Relaxed structures: Ru4NiPd3P4

In Ru4NiPd3P4, every Pd atom was replaced by Cu, Zn, Rh or Pt. Each began in the structure of Ru4NiPd3P4, and the atoms and the lattice relaxed within its symmetry.

Ru4NiPd3P4 (P-43m), relaxed in r2SCAN+rVV10 (VASP):
{"group": "P-43m", "cell": {"a": 5.506}, "sites": [["Ni", "1b", 0.5, 0.5, 0.5], ["P", "4e", 0.2564, 0.2564, 0.7436], ["Pd", "3d", 0, 0, 0.5], ["Ru", "1a", 0, 0, 0], ["Ru", "3c", 0, 0.5, 0.5]]}

Ru4NiPd3P4 (P-43m), relaxed in HSEsol (our DFT code):
{"group": "P-43m", "cell": {"a": 5.441}, "sites": [["Ni", "1b", 0.5, 0.5, 0.5], ["P", "4e", 0.256, 0.256, 0.744], ["Pd", "3d", 0, 0, 0.5], ["Ru", "1a", 0, 0, 0], ["Ru", "3c", 0, 0.5, 0.5]]}

Ru4Cu3NiP4 (P-43m), relaxed in PBEsol (our DFT code):
{"group": "P-43m", "cell": {"a": 5.39}, "sites": [["Cu", "3d", 0, 0, 0.5], ["Ni", "1b", 0.5, 0.5, 0.5], ["P", "4e", 0.2544, 0.2544, 0.7456], ["Ru", "1a", 0, 0, 0], ["Ru", "3c", 0, 0.5, 0.5]]}

Ru4Cu3NiP4 (P-43m), relaxed in BEEF-vdW (VASP):
{"group": "P-43m", "cell": {"a": 5.469}, "sites": [["Cu", "3d", 0, 0, 0.5], ["Ni", "1b", 0.5, 0.5, 0.5], ["P", "4e", 0.2547, 0.2547, 0.7453], ["Ru", "1a", 0, 0, 0], ["Ru", "3c", 0, 0.5, 0.5]]}

Ru4Cu3NiP4 (P-43m), relaxed in r2SCAN+rVV10 (VASP):
{"group": "P-43m", "cell": {"a": 5.409}, "sites": [["Cu", "3d", 0, 0, 0.5], ["Ni", "1b", 0.5, 0.5, 0.5], ["P", "4e", 0.2545, 0.2545, 0.7455], ["Ru", "1a", 0, 0, 0], ["Ru", "3c", 0, 0.5, 0.5]]}

Ru4Cu3NiP4 (P-43m), relaxed in HSE06 (our DFT code):
{"group": "P-43m", "cell": {"a": 5.395}, "sites": [["Cu", "3d", 0, 0, 0.5], ["Ni", "1b", 0.5, 0.5, 0.5], ["P", "4e", 0.2547, 0.2547, 0.7453], ["Ru", "1a", 0, 0, 0], ["Ru", "3c", 0, 0.5, 0.5]]}

Ru4Cu3NiP4 (P-43m), relaxed in HSEsol (our DFT code):
{"group": "P-43m", "cell": {"a": 5.355}, "sites": [["Cu", "3d", 0, 0, 0.5], ["Ni", "1b", 0.5, 0.5, 0.5], ["P", "4e", 0.2546, 0.2546, 0.7454], ["Ru", "1a", 0, 0, 0], ["Ru", "3c", 0, 0.5, 0.5]]}

Ru4Zn3NiP4 (P-43m), relaxed in PBEsol (our DFT code):
{"group": "P-43m", "cell": {"a": 5.481}, "sites": [["Ni", "1b", 0.5, 0.5, 0.5], ["P", "4e", 0.2596, 0.2596, 0.7404], ["Ru", "1a", 0, 0, 0], ["Ru", "3c", 0, 0.5, 0.5], ["Zn", "3d", 0, 0, 0.5]]}

Ru4Zn3NiP4 (P-43m), relaxed in BEEF-vdW (VASP):
{"group": "P-43m", "cell": {"a": 5.566}, "sites": [["Ni", "1b", 0.5, 0.5, 0.5], ["P", "4e", 0.2601, 0.2601, 0.7399], ["Ru", "1a", 0, 0, 0], ["Ru", "3c", 0, 0.5, 0.5], ["Zn", "3d", 0, 0, 0.5]]}

Ru4Zn3NiP4 (P-43m), relaxed in r2SCAN+rVV10 (VASP):
{"group": "P-43m", "cell": {"a": 5.501}, "sites": [["Ni", "1b", 0.5, 0.5, 0.5], ["P", "4e", 0.2595, 0.2595, 0.7405], ["Ru", "1a", 0, 0, 0], ["Ru", "3c", 0, 0.5, 0.5], ["Zn", "3d", 0, 0, 0.5]]}

Ru4Zn3NiP4 (P-43m), relaxed in HSE06 (our DFT code):
{"group": "P-43m", "cell": {"a": 5.488}, "sites": [["Ni", "1b", 0.5, 0.5, 0.5], ["P", "4e", 0.2593, 0.2593, 0.7407], ["Ru", "1a", 0, 0, 0], ["Ru", "3c", 0, 0.5, 0.5], ["Zn", "3d", 0, 0, 0.5]]}

Ru4Zn3NiP4 (P-43m), relaxed in HSEsol (our DFT code):
{"group": "P-43m", "cell": {"a": 5.446}, "sites": [["Ni", "1b", 0.5, 0.5, 0.5], ["P", "4e", 0.2591, 0.2591, 0.7409], ["Ru", "1a", 0, 0, 0], ["Ru", "3c", 0, 0.5, 0.5], ["Zn", "3d", 0, 0, 0.5]]}

Ru4NiRh3P4 (P-43m), relaxed in PBEsol (our DFT code):
{"group": "P-43m", "cell": {"a": 5.453}, "sites": [["Ni", "1b", 0.5, 0.5, 0.5], ["P", "4e", 0.2517, 0.2517, 0.7483], ["Rh", "3d", 0, 0, 0.5], ["Ru", "1a", 0, 0, 0], ["Ru", "3c", 0, 0.5, 0.5]]}

Ru4NiRh3P4 (P-43m), relaxed in BEEF-vdW (VASP):
{"group": "P-43m", "cell": {"a": 5.526}, "sites": [["Ni", "1b", 0.5, 0.5, 0.5], ["P", "4e", 0.2511, 0.2511, 0.7489], ["Rh", "3d", 0, 0, 0.5], ["Ru", "1a", 0, 0, 0], ["Ru", "3c", 0, 0.5, 0.5]]}

Ru4NiRh3P4 (P-43m), relaxed in r2SCAN+rVV10 (VASP):
{"group": "P-43m", "cell": {"a": 5.472}, "sites": [["Ni", "1b", 0.5, 0.5, 0.5], ["P", "4e", 0.2513, 0.2513, 0.7487], ["Rh", "3d", 0, 0, 0.5], ["Ru", "1a", 0, 0, 0], ["Ru", "3c", 0, 0.5, 0.5]]}

Ru4NiRh3P4 (P-43m), relaxed in HSE06 (our DFT code):
{"group": "P-43m", "cell": {"a": 5.443}, "sites": [["Ni", "1b", 0.5, 0.5, 0.5], ["P", "4e", 0.2498, 0.2498, 0.7502], ["Rh", "3d", 0, 0, 0.5], ["Ru", "1a", 0, 0, 0], ["Ru", "3c", 0, 0.5, 0.5]]}

Ru4NiRh3P4 (P-43m), relaxed in HSEsol (our DFT code):
{"group": "P-43m", "cell": {"a": 5.408}, "sites": [["Ni", "1b", 0.5, 0.5, 0.5], ["P", "4e", 0.2501, 0.2501, 0.7499], ["Rh", "3d", 0, 0, 0.5], ["Ru", "1a", 0, 0, 0], ["Ru", "3c", 0, 0.5, 0.5]]}

Ru4NiPt3P4 (P-43m), relaxed in PBEsol (our DFT code):
{"group": "P-43m", "cell": {"a": 5.503}, "sites": [["Ni", "1b", 0.5, 0.5, 0.5], ["P", "4e", 0.256, 0.256, 0.744], ["Pt", "3d", 0, 0, 0.5], ["Ru", "1a", 0, 0, 0], ["Ru", "3c", 0, 0.5, 0.5]]}

Ru4NiPt3P4 (P-43m), relaxed in BEEF-vdW (VASP):
{"group": "P-43m", "cell": {"a": 5.577}, "sites": [["Ni", "1b", 0.5, 0.5, 0.5], ["P", "4e", 0.2559, 0.2559, 0.7441], ["Pt", "3d", 0, 0, 0.5], ["Ru", "1a", 0, 0, 0], ["Ru", "3c", 0, 0.5, 0.5]]}

Ru4NiPt3P4 (P-43m), relaxed in r2SCAN+rVV10 (VASP):
{"group": "P-43m", "cell": {"a": 5.52}, "sites": [["Ni", "1b", 0.5, 0.5, 0.5], ["P", "4e", 0.256, 0.256, 0.744], ["Pt", "3d", 0, 0, 0.5], ["Ru", "1a", 0, 0, 0], ["Ru", "3c", 0, 0.5, 0.5]]}

Ru4NiPt3P4 (P-43m), relaxed in HSE06 (our DFT code):
{"group": "P-43m", "cell": {"a": 5.494}, "sites": [["Ni", "1b", 0.5, 0.5, 0.5], ["P", "4e", 0.2554, 0.2554, 0.7446], ["Pt", "3d", 0, 0, 0.5], ["Ru", "1a", 0, 0, 0], ["Ru", "3c", 0, 0.5, 0.5]]}

Ru4NiPt3P4 (P-43m), relaxed in HSEsol (our DFT code):
{"group": "P-43m", "cell": {"a": 5.459}, "sites": [["Ni", "1b", 0.5, 0.5, 0.5], ["P", "4e", 0.2556, 0.2556, 0.7444], ["Pt", "3d", 0, 0, 0.5], ["Ru", "1a", 0, 0, 0], ["Ru", "3c", 0, 0.5, 0.5]]}

Ru4Cu3NiP4 (P-43m), held on the lattice of Ru4NiPd3P4, relaxed in r2SCAN (our DFT code):
{"group": "P-43m", "cell": {"a": 5.51}, "sites": [["Cu", "3d", 0, 0, 0.5], ["Ni", "1b", 0.5, 0.5, 0.5], ["P", "4e", 0.2551, 0.2551, 0.7449], ["Ru", "1a", 0, 0, 0], ["Ru", "3c", 0, 0.5, 0.5]]}

Ru4Cu3NiP4 (P-43m), held on the lattice of Ru4NiPd3P4, relaxed in PBEsol (our DFT code):
{"group": "P-43m", "cell": {"a": 5.484}, "sites": [["Cu", "3d", 0, 0, 0.5], ["Ni", "1b", 0.5, 0.5, 0.5], ["P", "4e", 0.2549, 0.2549, 0.7451], ["Ru", "1a", 0, 0, 0], ["Ru", "3c", 0, 0.5, 0.5]]}

Ru4Cu3NiP4 (P-43m), held on the lattice of Ru4NiPd3P4, relaxed in BEEF-vdW (VASP):
{"group": "P-43m", "cell": {"a": 5.566}, "sites": [["Cu", "3d", 0, 0, 0.5], ["Ni", "1b", 0.5, 0.5, 0.5], ["P", "4e", 0.2553, 0.2553, 0.7447], ["Ru", "1a", 0, 0, 0], ["Ru", "3c", 0, 0.5, 0.5]]}

Ru4Cu3NiP4 (P-43m), held on the lattice of Ru4NiPd3P4, relaxed in r2SCAN+rVV10 (VASP):
{"group": "P-43m", "cell": {"a": 5.506}, "sites": [["Cu", "3d", 0, 0, 0.5], ["Ni", "1b", 0.5, 0.5, 0.5], ["P", "4e", 0.255, 0.255, 0.745], ["Ru", "1a", 0, 0, 0], ["Ru", "3c", 0, 0.5, 0.5]]}

Ru4Cu3NiP4 (P-43m), held on the lattice of Ru4NiPd3P4, relaxed in HSE06 (our DFT code):
{"group": "P-43m", "cell": {"a": 5.478}, "sites": [["Cu", "3d", 0, 0, 0.5], ["Ni", "1b", 0.5, 0.5, 0.5], ["P", "4e", 0.2551, 0.2551, 0.7449], ["Ru", "1a", 0, 0, 0], ["Ru", "3c", 0, 0.5, 0.5]]}

Ru4Cu3NiP4 (P-43m), held on the lattice of Ru4NiPd3P4, relaxed in HSEsol (our DFT code):
{"group": "P-43m", "cell": {"a": 5.441}, "sites": [["Cu", "3d", 0, 0, 0.5], ["Ni", "1b", 0.5, 0.5, 0.5], ["P", "4e", 0.255, 0.255, 0.745], ["Ru", "1a", 0, 0, 0], ["Ru", "3c", 0, 0.5, 0.5]]}
